Relaxed structures from a DFT study of Ca on Zr's site in PbZrO3 (Pbam)

They can include metastable forms and reference structures, such as a clean host or a free molecule. Learned potentials proposed many of the starting structures, and made any amorphous part.

A periodic cell (1 Ca, 48 O, 16 Pb and 15 Zr atoms, charge -1, net moment 1 μB), relaxed in HSE06:
80
Lattice="-5.9157 0 8.2202 5.9157 0 8.2202 0 11.8259 0" pbc="T T T"
O -0.09 8.923 1.694
O 0.253 2.455 1.94
Ca 1.338 4.446 1.977
Zr -1.457 7.442 2.033
O -0.244 11.571 2.471
O -0.095 6.094 2.565
Pb 1.144 1.645 3.967
Pb -1.748 4.548 4.007
Pb 1.589 7.183 3.979
O -1.375 1.767 4.112
O -1.577 8.082 4.118
O 1.267 9.966 4.113
O 1.714 3.997 4.217
Pb -1.016 10.344 4.203
O -2.862 5.958 5.602
O -0.112 11.686 5.805
O 0.017 5.936 5.942
O 2.977 5.908 5.86
O -2.946 11.788 6.018
Zr -1.562 1.483 6.133
O 2.96 11.81 6.05
Zr 4.382 1.457 6.151
Zr 1.414 4.429 6.172
Zr -1.417 7.384 6.197
Zr -4.384 10.39 6.169
Zr 1.586 10.353 6.166
O 0.169 2.8 6.378
O -2.811 3.06 6.4
O -3.218 8.686 6.365
O 2.821 8.778 6.447
O -0.15 8.968 6.447
O 3.104 3.031 6.519
O -4.027 4.919 8.044
O 4.727 1.139 8.225
O -1.192 1.178 8.213
Pb -4.75 1.479 8.22
Pb 1.186 1.545 8.238
Pb -1.816 4.337 8.221
Pb 4.107 4.311 8.159
O 1.795 4.75 8.237
O -1.77 7.111 8.191
O 4.188 7.073 8.226
Pb -4.18 7.385 8.192
Pb 1.805 7.484 8.194
Pb -1.158 10.274 8.19
Pb 4.715 10.256 8.201
O -4.74 10.736 8.223
O 1.171 10.704 8.196
O 3.187 3.11 10.016
O 2.787 8.819 9.97
O -0.154 9.004 9.974
O 0.271 2.764 10.121
O -2.613 3.137 10.05
O -3.078 8.811 10.071
Zr -1.584 1.402 10.257
Zr 4.331 1.434 10.287
Zr 1.417 4.477 10.284
Zr -1.417 7.397 10.296
Zr -4.392 10.303 10.266
Zr 1.499 10.361 10.271
O -3.149 0.116 10.364
O 2.781 0.1 10.415
O -0.016 5.894 10.368
O -0.078 11.795 10.614
O -2.938 6.039 10.706
O 2.95 5.964 10.684
Pb -1.903 4.382 12.119
Pb 1.119 1.488 12.173
O -1.397 1.776 12.323
O 1.645 4.086 12.298
O -1.416 7.778 12.332
O 1.276 10.026 12.33
Pb -1.125 10.278 12.424
Pb 1.709 7.399 12.461
O -0.005 0.008 14.058
O 0.153 6.053 14.228
Zr 1.42 4.419 14.334
Zr -1.434 7.342 14.341
O 0.109 2.912 14.611
O -0.217 9.045 14.61

A periodic cell (1 Ca, 48 O, 16 Pb and 15 Zr atoms, charge -2), relaxed in HSE06:
80
Lattice="-5.9157 0 8.2202 5.9157 0 8.2202 0 11.8259 0" pbc="T T T"
O -0.182 9.009 1.805
O 0.206 2.549 1.904
Ca 1.364 4.455 2.004
Zr -1.44 7.422 2.073
O -0.075 11.72 2.413
O -0.018 6.135 2.485
Pb 1.126 1.576 3.904
Pb 1.662 7.256 3.942
Pb -1.79 4.547 4.048
O -1.355 1.728 4.113
O -1.693 7.832 4.133
O 1.309 10.021 4.117
Pb -1.145 10.443 4.131
O 1.727 3.998 4.23
O -2.893 5.888 5.688
O 2.986 5.904 5.856
O -0.022 11.785 5.882
O 0.016 5.932 5.964
O -2.936 11.786 6.044
Zr 1.552 10.368 6.136
O 2.988 11.796 6.066
Zr -1.534 1.46 6.15
Zr 4.372 1.452 6.157
Zr 1.415 4.444 6.165
Zr -1.417 7.383 6.15
Zr -4.379 10.365 6.179
O 0.15 2.844 6.436
O -2.808 3.033 6.409
O -3.195 8.692 6.382
O 2.807 8.773 6.437
O -0.17 8.976 6.408
O 3.112 3.025 6.528
O -4.045 4.885 8.067
O -1.178 1.136 8.227
O 4.729 1.116 8.211
Pb -4.756 1.511 8.223
Pb 1.182 1.54 8.176
Pb -1.822 4.34 8.204
Pb 4.103 4.349 8.178
O 1.805 4.769 8.233
O -1.782 7.12 8.206
O 4.162 7.099 8.235
Pb -4.147 7.395 8.212
Pb 1.811 7.477 8.174
Pb -1.159 10.281 8.165
Pb 4.719 10.259 8.206
O 1.177 10.643 8.22
O -4.729 10.665 8.222
O -2.623 3.097 10.043
O 3.159 3.078 10.002
O 2.717 8.737 10.042
O -0.218 9.052 10.048
O 0.247 2.783 10.066
O -3.155 8.736 10.101
Zr -1.535 1.424 10.265
Zr 4.352 1.442 10.261
Zr 1.415 4.448 10.278
Zr -1.401 7.386 10.286
Zr -4.396 10.343 10.286
Zr 1.512 10.36 10.271
O -3.035 0.052 10.387
O 0.02 5.92 10.358
O 2.919 11.806 10.425
O 2.977 5.896 10.666
O -2.893 6.01 10.729
O 0.001 11.822 10.66
Pb -1.91 4.405 12.178
Pb 1.115 1.456 12.293
O -1.342 1.784 12.337
O 1.645 4.083 12.302
O -1.467 7.773 12.339
O 1.298 10.002 12.343
Pb 1.815 7.41 12.365
Pb -1.12 10.271 12.365
O 0.033 0.024 14.042
O 0.082 5.993 14.267
Zr -1.431 7.358 14.347
Zr 1.413 4.443 14.351
O 0.141 2.867 14.632
O -0.212 9.041 14.617

A periodic cell (1 Ca, 48 O, 16 Pb and 15 Zr atoms, charge -1, net moment 1 μB), relaxed in HSE06:
80
Lattice="-5.9157 0 8.2202 5.9157 0 8.2202 0 11.8259 0" pbc="T T T"
O -0.187 9.018 1.801
O 0.201 2.527 1.896
Ca 1.321 4.442 1.988
Zr -1.44 7.416 2.071
O 0.039 6.187 2.444
O -0.078 11.705 2.407
Pb 1.116 1.523 3.905
Pb 1.663 7.305 3.928
O -1.364 1.721 4.113
Pb -1.811 4.526 4.06
O -1.655 7.814 4.137
O 1.295 10.01 4.117
Pb -1.153 10.42 4.131
O 1.707 3.939 4.228
O -2.868 5.88 5.702
O 3.119 5.751 5.762
O -0.032 11.772 5.902
O 0.062 5.944 5.988
O -2.954 11.798 6.039
O 3.003 11.786 6.023
Zr -1.542 1.46 6.147
Zr 1.556 10.362 6.138
Zr 4.376 1.459 6.191
Zr 1.401 4.42 6.193
Zr -1.403 7.371 6.159
Zr -4.382 10.367 6.173
O 0.142 2.847 6.442
O -2.81 3.041 6.402
O -3.188 8.698 6.361
O 2.779 8.722 6.4
O -0.17 8.976 6.423
O 3.076 2.988 6.577
O -4.035 4.9 8.077
Pb -1.157 10.277 8.131
O 4.722 1.096 8.211
O -1.202 1.156 8.236
Pb -4.754 1.505 8.23
Pb 1.209 1.539 8.175
Pb -1.813 4.367 8.214
Pb 4.111 4.358 8.171
O 1.809 4.798 8.22
O -1.796 7.107 8.221
O 4.149 7.102 8.218
Pb -4.173 7.387 8.175
Pb 1.796 7.505 8.209
Pb 4.717 10.244 8.236
O -4.725 10.662 8.222
O 1.177 10.652 8.225
O 0.261 2.783 10.05
O 3.158 3.078 9.995
O 2.73 8.769 10.047
O -0.213 9.044 10.027
O -2.617 3.126 10.094
Zr -1.521 1.424 10.236
O -3.196 8.661 10.157
Zr 4.345 1.442 10.265
Zr 1.419 4.454 10.273
Zr -1.378 7.396 10.298
Zr -4.395 10.335 10.284
Zr 1.499 10.362 10.288
O 2.877 0.01 10.441
O -3.026 0.051 10.416
O 0.028 5.917 10.364
O -0.031 0.028 10.728
O 2.997 5.89 10.656
O -2.827 5.911 10.805
Pb -2.057 4.308 12.147
Pb 1.168 1.469 12.283
O 1.65 4.096 12.303
O -1.449 7.785 12.336
O 1.289 9.993 12.346
O -1.367 2.016 12.352
Pb 1.821 7.408 12.393
Pb -1.143 10.278 12.408
O 0.018 0.051 13.993
O 0.137 6.03 14.272
Zr -1.413 7.352 14.336
Zr 1.417 4.439 14.362
O -0.22 9.049 14.611
O 0.128 2.889 14.68

A periodic cell (1 Ca, 48 O, 16 Pb and 15 Zr atoms), relaxed in DD-RSH-CAM:
80
Lattice="-5.9157 0 8.2202 5.9157 0 8.2202 0 11.8259 0" pbc="T T T"
O -0.302 9.105 1.808
O 0.19 2.578 1.936
Ca 1.306 4.539 2.085
Zr -1.422 7.431 2.122
O 0.042 11.699 2.531
O 0.336 6.559 2.764
Pb 2.005 7.424 3.784
Pb 1.146 1.635 3.937
Pb -1.247 10.44 4.041
O -1.318 1.7 4.116
O 1.721 3.993 4.248
O -1.771 7.78 4.157
O 1.437 9.507 4.15
Pb -1.895 4.426 4.313
O 2.6 6.317 5.569
O -3.023 5.91 5.815
O -0.029 11.678 5.832
O -2.934 11.798 6.022
O 2.935 11.796 6.024
Zr -1.506 1.41 6.142
Zr 1.352 4.471 6.147
O -0.173 5.79 6.052
Zr 4.331 1.415 6.165
Zr -1.416 7.36 6.165
Zr 1.541 10.328 6.159
Zr -4.377 10.41 6.17
O -2.725 3.058 6.281
O 0.197 2.822 6.412
O -3.192 8.707 6.372
O 3.201 3.116 6.453
O -0.133 8.886 6.469
O 2.909 8.877 6.618
O -4.172 4.596 8.089
O -1.188 1.208 8.218
O 4.743 1.21 8.215
Pb -4.783 1.691 8.209
Pb -1.92 4.237 8.195
Pb 4.102 4.25 8.243
O 1.862 4.731 8.186
O 4.201 7.09 8.237
O -1.796 7.183 8.234
Pb -4.12 7.516 8.166
Pb 1.852 7.513 8.223
Pb -1.104 10.224 8.156
Pb 4.685 10.236 8.151
O -4.653 10.506 8.238
O 1.205 10.553 8.219
Pb 1.156 1.631 8.252
O 3.114 2.983 9.995
O 0.24 2.842 10.061
O -3.261 8.604 10.136
O 2.749 8.703 10.103
O -0.219 9.046 10.103
O -2.649 3.043 10.153
Zr -1.308 7.339 10.228
Zr -4.425 10.342 10.236
Zr -1.532 1.365 10.264
Zr 4.377 1.446 10.282
Zr 1.479 4.465 10.273
O 0.095 5.943 10.346
Zr 1.553 10.391 10.272
O -2.954 11.748 10.429
O 3.079 11.681 10.427
O 0.063 0.008 10.572
O 3.119 5.825 10.582
O -2.837 6 10.757
Pb -1.925 4.25 12.125
O -1.306 1.714 12.336
O 1.66 4.109 12.306
O -1.665 7.862 12.305
O 1.338 10.017 12.335
Pb -1.103 10.299 12.279
Pb 1.083 1.572 12.406
Pb 1.848 7.518 12.386
O 0.009 11.808 14.123
O -0.147 5.893 14.258
Zr 1.297 4.512 14.358
Zr -1.46 7.43 14.377
O 0.2 2.782 14.511
O -0.182 8.967 14.563

A periodic cell (1 Ca, 48 O, 16 Pb and 15 Zr atoms, charge -1, net moment 1 μB), relaxed in DD-RSH-CAM:
80
Lattice="-5.9157 0 8.2202 5.9157 0 8.2202 0 11.8259 0" pbc="T T T"
O -0.129 8.964 1.747
O 0.227 2.472 1.944
Ca 1.321 4.447 1.967
Zr -1.456 7.443 2.031
O -0.049 6.151 2.508
O -0.198 11.598 2.484
Pb 1.621 7.193 3.91
Pb 1.089 1.671 3.965
Pb -1.818 4.534 4.031
O -1.36 1.747 4.115
O -1.6 8.064 4.127
O 1.268 9.989 4.121
O 1.71 4.038 4.21
Pb -0.975 10.334 4.177
O -2.86 5.961 5.62
O -0.138 11.664 5.818
O 2.98 5.907 5.914
O 0.009 5.927 5.976
Zr 4.369 1.439 6.142
Zr -1.574 1.476 6.131
O -2.967 11.817 6.063
O 2.948 11.819 6.072
Zr 1.418 4.442 6.164
Zr -1.389 7.373 6.199
Zr -4.376 10.412 6.176
Zr 1.589 10.358 6.167
O -3.23 8.685 6.332
O 0.179 2.796 6.355
O -2.8 3.073 6.374
O 2.83 8.799 6.439
O -0.146 8.959 6.435
O 3.114 3.026 6.501
O -4.024 4.88 8.035
O -1.192 1.243 8.207
O 4.724 1.184 8.224
Pb -4.8 1.491 8.196
Pb 1.146 1.602 8.245
Pb -1.84 4.306 8.216
Pb 4.063 4.27 8.168
O 1.784 4.683 8.241
O 4.191 7.145 8.227
O -1.777 7.162 8.193
Pb -4.138 7.384 8.199
Pb 1.846 7.52 8.163
Pb 4.743 10.232 8.178
Pb -1.118 10.263 8.179
O 1.17 10.646 8.195
O -4.737 10.663 8.231
O 3.178 3.094 10.039
O 2.763 8.803 9.98
O -0.193 9.029 10.018
O -2.611 3.117 10.08
O -3.13 8.753 10.104
O 0.276 2.794 10.156
O -3.112 0.071 10.341
Zr -1.595 1.373 10.252
Zr 4.321 1.431 10.283
Zr 1.417 4.509 10.284
Zr -1.4 7.393 10.298
Zr -4.382 10.298 10.268
Zr 1.508 10.368 10.27
O 2.826 0.053 10.413
O -0.013 5.906 10.35
O -0.033 0.014 10.552
O 2.98 5.945 10.669
O -2.913 6.015 10.692
Pb 1.072 1.526 12.132
Pb -1.934 4.35 12.08
O -1.368 1.732 12.316
O 1.678 4.119 12.301
O -1.443 7.756 12.336
O 1.266 10.068 12.334
Pb 1.769 7.45 12.514
Pb -1.096 10.212 12.46
O -0.015 -0.001 14.13
O 0.139 6.033 14.239
Zr 1.402 4.421 14.335
Zr -1.429 7.314 14.342
O 0.122 2.901 14.605
O -0.227 9.043 14.557

A periodic cell (1 Ca, 48 O, 16 Pb and 15 Zr atoms, charge -1, net moment 1 μB), relaxed in DD-RSH-CAM:
80
Lattice="-5.9157 0 8.2202 5.9157 0 8.2202 0 11.8259 0" pbc="T T T"
O 0.18 2.549 1.917
O -0.246 9.078 1.896
Ca 1.308 4.449 1.979
Zr -1.444 7.401 2.068
O 0.145 6.29 2.328
O -0.038 11.733 2.379
Pb 1.661 7.347 3.816
Pb 1.078 1.569 3.881
Pb -1.109 10.378 4.045
O -1.341 1.672 4.117
Pb -1.885 4.503 4.13
O -1.639 7.762 4.137
O 1.285 10.065 4.121
O 1.721 3.974 4.223
O -2.887 5.894 5.726
O 3.091 5.775 5.891
O 0.014 5.902 6.038
O -0.062 11.745 6.004
Zr -1.544 1.441 6.142
Zr 1.566 10.385 6.134
O -2.966 11.815 6.084
O 2.993 11.807 6.053
Zr 4.375 1.442 6.2
Zr 1.414 4.45 6.187
Zr -1.383 7.36 6.164
Zr -4.377 10.388 6.17
O -3.193 8.695 6.298
O 0.164 2.835 6.425
O -2.781 3.068 6.368
O 2.808 8.775 6.407
O -0.149 8.95 6.412
O 3.09 2.98 6.577
O -4.031 4.876 8.074
Pb -1.1 10.291 8.06
O 4.723 1.128 8.216
O -1.219 1.236 8.239
Pb -4.808 1.51 8.235
Pb 1.178 1.613 8.163
Pb -1.833 4.316 8.192
Pb 4.058 4.321 8.185
O 1.787 4.718 8.236
O -1.812 7.159 8.226
O 4.169 7.207 8.224
Pb -4.155 7.383 8.156
Pb 1.833 7.567 8.178
Pb 4.731 10.185 8.205
O -4.722 10.572 8.22
O 1.192 10.577 8.233
O 3.132 3.033 10.003
O 0.243 2.821 10.102
O -2.638 3.095 10.117
O 2.718 8.755 10.073
O -0.237 9.058 10.069
Zr -1.533 1.392 10.225
O -3.251 8.609 10.214
Zr 4.329 1.43 10.262
Zr 1.416 4.477 10.278
O 0.049 5.946 10.347
Zr -1.35 7.396 10.288
Zr -4.393 10.349 10.272
Zr 1.499 10.363 10.286
O -3.01 0.026 10.381
O 2.912 11.792 10.448
O 3.048 5.854 10.623
O 0.005 0.066 10.683
O -2.794 5.883 10.8
Pb -2.063 4.237 12.078
Pb 1.123 1.485 12.232
O 1.679 4.124 12.319
O -1.445 7.76 12.334
O 1.276 10.025 12.346
O -1.366 1.998 12.356
Pb -1.112 10.173 12.45
Pb 1.856 7.462 12.452
O 0.024 0.063 14.039
O 0.125 6.017 14.287
Zr -1.435 7.306 14.331
Zr 1.394 4.444 14.374
O -0.235 9.055 14.545
O 0.133 2.891 14.691

A periodic cell (48 O, 16 Pb and 16 Zr atoms), relaxed in HSE06:
80
Lattice="-5.9157 0 8.2202 5.9157 0 8.2202 0 11.8259 0" pbc="T T T"
O -0.17 8.989 1.809
O 0.213 2.813 1.853
Zr 1.402 4.469 2.046
Zr -1.421 7.385 2.062
O -0.019 5.904 2.184
O -0.027 11.816 2.394
Pb 1.106 1.52 4.077
O -1.33 1.805 4.103
O 1.645 4.11 4.097
Pb -1.841 4.458 4.073
Pb 1.858 7.388 4.123
O -1.626 7.716 4.112
O 1.315 10.033 4.106
Pb -1.111 10.373 4.137
O -0.004 0.008 5.814
O -2.934 5.906 5.79
O 2.968 5.919 5.802
O 0.026 5.938 6.028
O -2.935 11.809 6.037
O 2.969 11.823 6.033
Zr 4.375 1.465 6.148
Zr -1.549 1.471 6.152
Zr 1.418 4.451 6.154
Zr -1.395 7.373 6.161
Zr -4.368 10.386 6.16
Zr 1.549 10.384 6.157
O -3.174 8.718 6.341
O 0.18 2.834 6.357
O -2.79 3.082 6.399
O 3.13 3.08 6.391
O 2.763 8.745 6.381
O -0.2 9.02 6.395
O -1.188 1.229 8.215
O 4.723 1.209 8.22
Pb -4.766 1.545 8.203
Pb 1.166 1.555 8.21
Pb 4.123 4.33 8.203
Pb -1.786 4.351 8.209
O 1.766 4.728 8.217
O -4.133 4.752 8.219
O -1.782 7.105 8.214
O 4.15 7.104 8.21
Pb -4.124 7.481 8.226
Pb 1.802 7.489 8.209
Pb 4.745 10.245 8.216
Pb -1.165 10.264 8.225
O -4.73 10.642 8.208
O 1.178 10.671 8.216
O -3.126 8.763 10.045
O 2.801 8.782 10.019
O -0.162 8.988 10.017
O 0.223 2.801 10.103
O -2.737 3.134 10.072
O 3.162 3.107 10.052
Zr -1.561 1.449 10.268
Zr 4.361 1.455 10.271
Zr 1.413 4.471 10.27
Zr -1.409 7.385 10.274
Zr -4.377 10.366 10.275
Zr 1.537 10.362 10.273
O -3.001 0.038 10.383
O 2.905 0.046 10.413
O -0.036 5.884 10.4
O -2.981 5.942 10.632
O 2.946 5.925 10.633
O -0.029 11.821 10.611
Pb 1.115 1.506 12.226
O -1.334 1.812 12.321
O 1.64 4.106 12.325
Pb -1.84 4.419 12.262
O -1.631 7.738 12.323
O 1.306 10.032 12.322
Pb 1.836 7.388 12.422
Pb -1.113 10.339 12.381
O 0.002 0.009 14.047
O 0.057 5.965 14.236
Zr 1.416 4.441 14.376
Zr -1.407 7.361 14.377
O 0.16 2.859 14.623
O -0.213 9.027 14.579

A periodic cell (48 O, 16 Pb and 16 Zr atoms), relaxed in DD-RSH-CAM:
80
Lattice="-5.9157 0 8.2202 5.9157 0 8.2202 0 11.8259 0" pbc="T T T"
O 0.23 2.814 1.911
O -0.22 9.026 1.926
Zr 1.402 4.497 2.05
Zr -1.425 7.365 2.071
O 0.023 5.944 2.182
O 0.003 11.812 2.371
Pb 1.071 1.589 4.042
Pb 1.883 7.485 4.003
Pb -1.069 10.329 4.041
O -1.297 1.754 4.111
O 1.663 4.13 4.109
Pb -1.886 4.464 4.119
O -1.644 7.692 4.13
O 1.318 10.054 4.115
O -2.931 5.896 5.837
O 2.989 5.889 5.915
O -0.002 11.813 5.932
O -0.001 5.912 6.069
O -2.938 11.814 6.084
O 3.004 11.803 6.074
Zr -1.54 1.44 6.151
Zr 4.375 1.445 6.159
Zr 1.416 4.487 6.157
Zr -1.382 7.36 6.171
Zr -4.352 10.407 6.165
Zr 1.561 10.411 6.153
O -3.189 8.702 6.307
O 0.189 2.839 6.353
O -2.775 3.075 6.375
O 3.136 3.054 6.393
O 2.77 8.755 6.369
O -0.18 8.986 6.388
O -1.199 1.316 8.229
O 4.731 1.264 8.23
Pb -4.802 1.624 8.201
Pb 1.135 1.646 8.193
Pb -1.816 4.269 8.208
Pb 4.065 4.282 8.193
O -4.144 4.65 8.231
O 1.754 4.626 8.226
O -1.782 7.213 8.227
O 4.182 7.239 8.224
Pb -4.092 7.529 8.218
Pb 1.84 7.567 8.189
Pb -1.094 10.244 8.167
Pb 4.773 10.179 8.209
O -4.711 10.488 8.222
O 1.206 10.538 8.23
O 0.209 2.838 10.117
O -2.731 3.114 10.132
O 3.148 3.067 10.071
O 2.769 8.756 10.086
O -0.198 9.01 10.099
O -3.191 8.708 10.155
Zr -1.538 1.434 10.28
Zr 4.348 1.442 10.273
Zr 1.415 4.482 10.284
Zr -1.382 7.367 10.27
Zr -4.356 10.4 10.276
Zr 1.542 10.374 10.281
O -2.962 0.017 10.367
O -0.012 5.903 10.384
O 2.969 11.808 10.415
O 0.03 0.037 10.597
O -2.953 5.914 10.607
O 2.992 5.886 10.601
Pb -1.871 4.387 12.235
Pb 1.083 1.493 12.258
O -1.302 1.795 12.339
O 1.654 4.145 12.338
O -1.644 7.703 12.328
O 1.313 10.052 12.337
Pb 1.876 7.467 12.44
Pb -1.075 10.245 12.405
O 0.034 0.021 14.088
O 0.059 5.964 14.285
Zr 1.405 4.462 14.38
Zr -1.416 7.33 14.376
O -0.23 9.034 14.51
O 0.17 2.863 14.625

A periodic cell (1 Ca, 48 O, 16 Pb and 15 Zr atoms, charge -1, net moment 1 μB), relaxed in HSE06:
80
Lattice="-5.9157 0 8.2202 5.9157 0 8.2202 0 11.8259 0" pbc="T T T"
O -0.235 9.07 1.844
O 0.197 2.535 1.906
Ca 1.322 4.434 1.988
Zr -1.449 7.411 2.067
O 0.135 6.269 2.336
O -0.055 11.728 2.419
Pb 1.117 1.525 3.89
Pb 1.651 7.337 3.857
O -1.367 1.712 4.116
Pb -1.839 4.512 4.106
O -1.619 7.781 4.133
O 1.293 10.024 4.119
Pb -1.156 10.403 4.066
O 1.716 3.964 4.228
O -2.873 5.881 5.708
O 3.145 5.727 5.83
O -0.06 11.748 5.94
O 0.042 5.92 6.021
O -2.978 11.816 6.047
O 3 11.787 6.033
Zr -1.542 1.457 6.147
Zr 1.554 10.361 6.131
Zr 4.373 1.455 6.194
Zr 1.404 4.425 6.194
Zr -1.396 7.372 6.161
Zr -4.383 10.355 6.173
O -3.178 8.698 6.322
O 0.145 2.839 6.444
O -2.805 3.06 6.389
O 2.795 8.734 6.404
O -0.142 8.951 6.447
O 3.063 2.968 6.599
O -4.029 4.912 8.08
Pb -1.147 10.317 8.086
O 4.727 1.078 8.214
O -1.216 1.16 8.239
Pb -4.759 1.49 8.235
Pb 1.215 1.559 8.171
Pb -1.801 4.369 8.216
Pb 4.102 4.369 8.161
O 1.81 4.802 8.228
O -1.809 7.104 8.224
O 4.156 7.128 8.217
Pb -4.202 7.345 8.173
Pb 1.784 7.509 8.193
Pb 4.686 10.234 8.218
O -4.732 10.657 8.222
O 1.182 10.654 8.229
O 0.238 2.812 10.043
O 3.134 3.054 9.985
O 2.723 8.761 10.049
O -0.234 9.063 10.034
O -2.623 3.124 10.101
Zr -1.518 1.423 10.237
O -3.229 8.634 10.2
Zr 4.339 1.446 10.259
Zr 1.421 4.451 10.273
Zr -1.373 7.397 10.285
Zr -4.398 10.339 10.275
Zr 1.49 10.354 10.282
O -3.025 0.05 10.407
O 0.049 5.941 10.355
O 2.901 11.807 10.467
O 3.034 5.868 10.646
O -0.012 0.052 10.73
O -2.807 5.897 10.799
Pb -2.047 4.285 12.13
Pb 1.181 1.422 12.294
O 1.663 4.111 12.313
O -1.425 7.774 12.333
O 1.28 9.999 12.344
O -1.385 2.011 12.361
Pb 1.811 7.402 12.425
Pb -1.143 10.239 12.42
O 0.026 0.068 13.991
O 0.166 6.052 14.281
Zr -1.426 7.335 14.331
Zr 1.413 4.431 14.371
O -0.234 9.068 14.588
O 0.113 2.904 14.695

A periodic cell (1 Ca, 48 O, 16 Pb and 15 Zr atoms, charge -2), relaxed in HSE06:
80
Lattice="-5.9157 0 8.2202 5.9157 0 8.2202 0 11.8259 0" pbc="T T T"
O -0.222 9.056 1.843
O 0.202 2.554 1.914
Ca 1.361 4.452 1.999
Zr -1.455 7.43 2.065
O 0.064 6.22 2.389
O -0.057 11.738 2.417
Pb 1.644 7.299 3.833
Pb 1.116 1.602 3.897
O -1.357 1.71 4.118
Pb -1.829 4.531 4.095
O -1.662 7.803 4.133
O 1.302 10.037 4.115
Pb -1.151 10.446 4.068
O 1.727 4.019 4.224
O -2.9 5.888 5.694
O 3.013 5.878 5.93
O -0.063 11.741 5.928
O -0.008 5.901 6
Zr 1.545 10.365 6.126
O -2.957 11.804 6.073
O 2.975 11.802 6.082
Zr 4.37 1.447 6.154
Zr -1.534 1.46 6.152
Zr 1.415 4.447 6.161
Zr -1.408 7.387 6.154
Zr -4.381 10.361 6.181
O 0.161 2.825 6.426
O -2.8 3.053 6.402
O -3.186 8.688 6.351
O 2.823 8.786 6.439
O -0.136 8.942 6.446
O 3.103 3.011 6.541
O -4.031 4.906 8.07
Pb 1.806 7.476 8.135
Pb -1.145 10.331 8.111
O -1.181 1.149 8.232
O 4.732 1.101 8.218
Pb -4.771 1.483 8.215
Pb 1.194 1.544 8.174
Pb -1.81 4.347 8.211
Pb 4.093 4.362 8.155
O 1.794 4.753 8.241
O -1.804 7.11 8.211
O 4.175 7.127 8.234
Pb -4.173 7.353 8.192
Pb 4.7 10.254 8.192
O 1.179 10.65 8.224
O -4.731 10.654 8.226
O 3.146 3.065 10.001
O 2.708 8.732 10.044
O 0.244 2.793 10.08
O -2.618 3.106 10.065
O -0.237 9.071 10.057
O -3.203 8.691 10.16
Zr -1.532 1.423 10.267
Zr 4.346 1.45 10.256
Zr 1.421 4.448 10.277
Zr -1.392 7.386 10.269
Zr -4.401 10.351 10.277
Zr 1.508 10.354 10.265
O -3.03 0.046 10.37
O 0.027 5.921 10.356
O 2.942 11.784 10.443
O 0.019 0.02 10.65
O 3.006 5.88 10.669
O -2.873 5.996 10.723
Pb -1.909 4.403 12.146
Pb 1.11 1.43 12.278
O -1.343 1.783 12.34
O 1.665 4.088 12.31
O -1.439 7.763 12.335
O 1.295 10.012 12.344
Pb 1.815 7.4 12.398
Pb -1.113 10.229 12.364
O 0.037 0.034 14.067
O 0.105 6.011 14.285
Zr -1.439 7.351 14.343
Zr 1.407 4.432 14.358
O -0.213 9.047 14.605
O 0.13 2.876 14.657

A periodic cell (1 Ca, 48 O, 16 Pb and 15 Zr atoms, charge -2), relaxed in DD-RSH-CAM:
80
Lattice="-5.9157 0 8.2202 5.9157 0 8.2202 0 11.8259 0" pbc="T T T"
O 0.188 2.568 1.933
O -0.24 9.064 1.885
Ca 1.347 4.472 1.989
Zr -1.458 7.424 2.064
O 0.083 6.255 2.371
O -0.05 11.742 2.366
Pb 1.655 7.311 3.774
Pb 1.094 1.668 3.901
O -1.326 1.669 4.119
Pb -1.879 4.513 4.109
O -1.677 7.78 4.136
O 1.277 10.083 4.117
Pb -1.103 10.424 4.057
O 1.72 4.045 4.229
O -2.912 5.899 5.71
O -0.019 5.894 6.031
O 2.991 5.892 5.988
O -0.065 11.737 5.993
Zr 1.56 10.385 6.127
O -2.949 11.805 6.088
O 2.97 11.809 6.089
Zr -1.537 1.444 6.152
Zr 4.365 1.428 6.153
Zr 1.417 4.468 6.166
Zr -1.394 7.37 6.154
Zr -4.372 10.393 6.175
O -3.199 8.688 6.326
O 0.177 2.824 6.4
O -2.771 3.062 6.368
O 2.825 8.805 6.433
O -0.151 8.944 6.415
O 3.121 3.013 6.518
O -4.037 4.837 8.063
Pb 1.849 7.542 8.127
Pb -1.101 10.288 8.107
O -1.197 1.247 8.235
O 4.722 1.178 8.219
Pb -4.819 1.525 8.21
Pb 1.149 1.604 8.178
Pb -1.843 4.284 8.198
Pb 4.055 4.294 8.171
O 1.776 4.659 8.249
O -1.8 7.174 8.211
O 4.185 7.216 8.232
Pb -4.125 7.417 8.184
Pb 4.744 10.204 8.177
O -4.715 10.561 8.225
O 1.19 10.56 8.223
O 3.146 3.047 10.026
O 0.251 2.802 10.135
O -2.619 3.093 10.117
O 2.7 8.734 10.07
O -0.252 9.064 10.091
O -3.238 8.671 10.179
Zr -1.544 1.389 10.268
Zr 4.341 1.43 10.262
Zr 1.417 4.468 10.279
Zr -1.379 7.371 10.274
Zr -4.398 10.369 10.279
Zr 1.515 10.374 10.269
O -3.011 0.019 10.355
O 0.021 5.919 10.354
O 2.949 11.773 10.422
O 0.034 0.032 10.587
O 3.016 5.868 10.64
O -2.867 5.988 10.715
Pb -1.932 4.37 12.102
Pb 1.074 1.496 12.245
O -1.309 1.739 12.34
O 1.687 4.095 12.312
O -1.454 7.75 12.336
O 1.285 10.039 12.342
Pb 1.862 7.46 12.418
Pb -1.095 10.155 12.381
O 0.034 0.02 14.137
O 0.077 5.985 14.283
Zr -1.436 7.324 14.34
Zr 1.393 4.449 14.361
O 0.155 2.861 14.63
O -0.216 9.034 14.559
